Relaxed structures: BaAs2Te2Se6

One point defect at a time was put into BaAs2Te2Se6: As vacancy; Se vacancy (next to 2 As). The perfect cell has 33 atoms. Its lattice was held, and the atoms relaxed.

BaAs2Te2Se6 (P-1), relaxed in PBEsol:
{"group": "P-1", "cell": {"a": 5.481, "b": 7.171, "c": 8.623, "alpha": 85.76, "beta": 72.53, "gamma": 85.97}, "sites": [["As", "2i", 0.4374, 0.5772, 0.2066], ["Ba", "1a", 0, 0, 0], ["Se", "2i", 0.0052, 0.3325, 0.6911], ["Se", "2i", 0.3441, 0.7975, 0.6405], ["Se", "2i", 0.4352, 0.2605, 0.0649], ["Te", "2i", 0.3094, 0.9345, 0.361]]}

A neutral As vacancy in BaAs2Te2Se6 (P-1), 33-atom cell, relaxed in PBEsol:
32
Lattice="-5.9473 -7.184 -0.0835 2.0706 -6.7413 8.1794 -2.4763 7.5406 8.2488" pbc="T T T"
Se -0.918 1.354 2.857
Te -3.544 -0.118 3.481
Se -2.579 -8.913 5.147
Te -5.992 -6.52 5.083
Te -0.748 -6.852 5.408
Se -3.977 -4.609 5.44
Se -2.189 -1.176 5.378
As -6.12 -3.932 6.23
As -0.687 -3.909 6.581
Se -5.549 -1.52 7.4
Se -0.026 -1.657 7.645
Se -0.316 -8.267 7.726
Ba -3.363 -6.802 8.014
Ba -3.017 0.469 8.174
Ba -8.034 0.508 8.264
Se -6.179 -4.921 8.474
Se -0.686 -4.947 8.788
Se -5.398 2.588 9.142
As -5.73 -2.569 9.643
As -0.186 -2.61 9.902
Se -2.538 -8.783 10.633
Se -1.893 5.192 10.579
Se -2.314 -1.866 10.655
Se -4.41 -5.036 11.027
Te -0.394 0.087 11.037
Te -5.737 -0.059 11.123
Se -3.803 1.797 11.074
Se -5.392 -7.933 13.24
Te -3.713 -5.793 13.419
Se -1.673 -3.857 13.904
Se -1.198 2.671 13.907
As -3.465 -2.889 15.153

A neutral Se vacancy (next to 2 As) in BaAs2Te2Se6 (P-1), 33-atom cell, relaxed in PBEsol:
32
Lattice="-5.9473 -7.184 -0.0835 2.0706 -6.7413 8.1794 -2.4763 7.5406 8.2488" pbc="T T T"
Ba -5.919 -7.144 0.013
As -2.238 -3.456 1.439
Se -4.366 -2.786 2.298
Te -2.837 -0.489 2.708
Se -1.065 1.682 2.95
Se -2.042 -1.329 5.014
Se -2.784 -8.228 5.054
Te -0.659 -6.561 5.126
Te -6.131 -6.473 5.116
Se -4.123 -4.554 5.732
Se -3.799 2.91 6.103
As -0.674 -3.911 6.359
As -6.203 -3.789 6.568
Se -0.701 -8.002 7.452
Se -0.012 -1.546 7.493
Se -5.619 -1.532 7.755
Ba -2.751 0.196 7.919
Ba -3.579 -6.681 8.368
Se -0.818 -4.823 8.653
Se -6.313 -4.892 8.785
As -0.177 -2.567 9.755
As -5.703 -2.623 9.999
Se -2.214 -1.752 10.645
Se -3.91 1.883 10.61
Se -1.917 5.207 10.827
Te -5.959 0.049 10.951
Te -0.194 0.155 11.22
Se -4.235 -5.034 11.362
Se -5.372 -7.978 13.446
Te -3.527 -5.896 13.71
Se -1.037 2.808 13.927
As -3.56 -2.972 15.511
